Relaxed structures: Hf3GeO8

In Hf3GeO8, every Ge atom was replaced by Si or Sn. Each began in the structure of Hf3GeO8, and the atoms and the lattice relaxed within its symmetry.

Hf3GeO8 (P-43m), relaxed in r2SCAN (VASP) (doubtful: two programs disagree under PBEsol):
{"group": "P-43m", "cell": {"a": 5.018}, "sites": [["Ge", "1a", 0, 0, 0], ["Hf", "3c", 0, 0.5, 0.5], ["O", "4e", 0.2055, 0.2055, 0.2055], ["O", "4e", 0.2999, 0.2999, 0.7001]]}

Hf3GeO8 (P-43m), relaxed in r2SCAN-L (VASP):
{"group": "P-43m", "cell": {"a": 5.029}, "sites": [["Ge", "1a", 0, 0, 0], ["Hf", "3c", 0, 0.5, 0.5], ["O", "4e", 0.206, 0.206, 0.206], ["O", "4e", 0.2996, 0.2996, 0.7004]]}

Hf3GeO8 (P-43m), relaxed in HSE06 (VASP):
{"group": "P-43m", "cell": {"a": 5.009}, "sites": [["Ge", "1a", 0, 0, 0], ["Hf", "3c", 0, 0.5, 0.5], ["O", "4e", 0.2049, 0.2049, 0.2049], ["O", "4e", 0.2999, 0.2999, 0.7001]]}

Hf3SiO8 (P-43m), relaxed in r2SCAN (VASP):
{"group": "P-43m", "cell": {"a": 4.979}, "sites": [["Hf", "3c", 0, 0.5, 0.5], ["O", "4e", 0.1939, 0.1939, 0.1939], ["O", "4e", 0.3041, 0.3041, 0.6959], ["Si", "1a", 0, 0, 0]]}

Hf3SiO8 (P-43m), relaxed in PBEsol (VASP):
{"group": "P-43m", "cell": {"a": 4.969}, "sites": [["Hf", "3c", 0, 0.5, 0.5], ["O", "4e", 0.1957, 0.1957, 0.1957], ["O", "4e", 0.303, 0.303, 0.697], ["Si", "1a", 0, 0, 0]]}

Hf3SiO8 (P-43m), relaxed in r2SCAN-L (VASP):
{"group": "P-43m", "cell": {"a": 4.989}, "sites": [["Hf", "3c", 0, 0.5, 0.5], ["O", "4e", 0.1939, 0.1939, 0.1939], ["O", "4e", 0.304, 0.304, 0.696], ["Si", "1a", 0, 0, 0]]}

Hf3SiO8 (P-43m), relaxed in HSE06 (VASP):
{"group": "P-43m", "cell": {"a": 4.972}, "sites": [["Hf", "3c", 0, 0.5, 0.5], ["O", "4e", 0.194, 0.194, 0.194], ["O", "4e", 0.3039, 0.3039, 0.6961], ["Si", "1a", 0, 0, 0]]}

Hf3SnO8 (P-43m), relaxed in r2SCAN (VASP):
{"group": "P-43m", "cell": {"a": 5.081}, "sites": [["Hf", "3c", 0, 0.5, 0.5], ["O", "4e", 0.2243, 0.2243, 0.2243], ["O", "4e", 0.288, 0.288, 0.712], ["Sn", "1a", 0, 0, 0]]}

Hf3SnO8 (P-43m), relaxed in r2SCAN-L (VASP):
{"group": "P-43m", "cell": {"a": 5.093}, "sites": [["Hf", "3c", 0, 0.5, 0.5], ["O", "4e", 0.2247, 0.2247, 0.2247], ["O", "4e", 0.2878, 0.2878, 0.7122], ["Sn", "1a", 0, 0, 0]]}

Hf3SnO8 (P-43m), held on the lattice of Hf3GeO8, relaxed in r2SCAN (VASP):
{"group": "P-43m", "cell": {"a": 5.018}, "sites": [["Hf", "3c", 0, 0.5, 0.5], ["O", "4e", 0.2257, 0.2257, 0.2257], ["O", "4e", 0.2854, 0.2854, 0.7146], ["Sn", "1a", 0, 0, 0]]}

Hf3SnO8 (P-43m), held on the lattice of Hf3GeO8, relaxed in PBEsol (VASP):
{"group": "P-43m", "cell": {"a": 5.007}, "sites": [["Hf", "3c", 0, 0.5, 0.5], ["O", "4e", 0.2266, 0.2266, 0.2266], ["O", "4e", 0.2851, 0.2851, 0.7149], ["Sn", "1a", 0, 0, 0]]}

Hf3SnO8 (P-43m), held on the lattice of Hf3GeO8, relaxed in r2SCAN-L (VASP):
{"group": "P-43m", "cell": {"a": 5.029}, "sites": [["Hf", "3c", 0, 0.5, 0.5], ["O", "4e", 0.226, 0.226, 0.226], ["O", "4e", 0.2852, 0.2852, 0.7148], ["Sn", "1a", 0, 0, 0]]}

Hf3SnO8 (P-43m), held on the lattice of Hf3GeO8, relaxed in HSE06 (VASP):
{"group": "P-43m", "cell": {"a": 5.009}, "sites": [["Hf", "3c", 0, 0.5, 0.5], ["O", "4e", 0.2251, 0.2251, 0.2251], ["O", "4e", 0.2857, 0.2857, 0.7143], ["Sn", "1a", 0, 0, 0]]}
